Crystal record: Mg4GaSn (P4/mmm)

The starting structure is a calculated one from the Alexandria database (agm003735098).

The geometry is from r2SCAN (our DFT code, 500 eV cutoff) under symmetry constraints. Values from the hybrid HSE06 (our DFT code) follow a separate relaxation.

Computing times, on virtual CPUs of a shared AMD EPYC server
Method | k-points | One run
r2SCAN (our DFT code) | 8×8×6 | 42 s on 1 CPU
r2SCAN+SOC (VASP) | 8×8×6 | not given
rMS-RPBEl (VASP) | 8×8×6 | not given
HSE06 (our DFT code) | 8×8×6 | 91 s on 6 CPUs
One run is the wall time to compute the 6-atom cell from scratch, at fixed geometry with those k-points, plus any analysis of its bands, orbitals and charges, which differs between methods.

The plasma energy is the unscreened one, from the bands' slopes on the Fermi surface, which was sampled on a fine grid of its own, and not on the k-mesh. It is not the plasmon's energy, which is shifted by transitions between bands. Among metals that have been measured, Drude fits to optical data mostly come within 10% of such values for simple and noble metals. They are up to about 40% lower for transition metals and their compounds, and lower still for strongly correlated ones. The mean over directions is a root mean square. The resistivity is only the part that phonons cause in a perfect, ordered crystal, by the Boltzmann equation with harmonic phonons and no thermal expansion. In tests, half of 74 compounds measured 1.1 to 2 times r2SCAN's value, or 1.2 to 2.1 times PBEsol's, in part from their defects. A quarter measured more, carbides often several times as much, and a few about a third less than was computed. The mean over directions is the inverse of the mean conductivity, and is near a polycrystal's value. HSE06 tends to make a metal's bands too wide and its moments too large, so a GGA is often nearer to measurement.

The crystal is tetragonal (P4/mmm). Its primitive cell in extended XYZ format, in Å:
6
Lattice="4.6529 0 0 0 4.6529 0 0 0 6.6754" pbc="T T T"
Mg 0 2.326 1.58
Mg 0 2.326 5.095
Mg 2.326 0 1.58
Mg 2.326 0 5.095
Ga 0 0 0
Sn 2.326 2.326 3.338

Formation energy (eV/atom): r2SCAN gives −0.172, HSE06 gives −0.147
Volume per atom (Å³): r2SCAN gives 24.09, HSE06 gives 24.35
Resistivity from phonons at 300 K (mean over directions), in μΩ cm: r2SCAN gives 16.0
Drude plasma energy (mean over directions), in eV: r2SCAN gives 4.51

It has no band gap in r2SCAN, and the states at the Fermi level are mainly Ga p and Sn p. It has none in HSE06 either.

At 0 K, r2SCAN finds no imaginary vibration in a supercell of 108 atoms.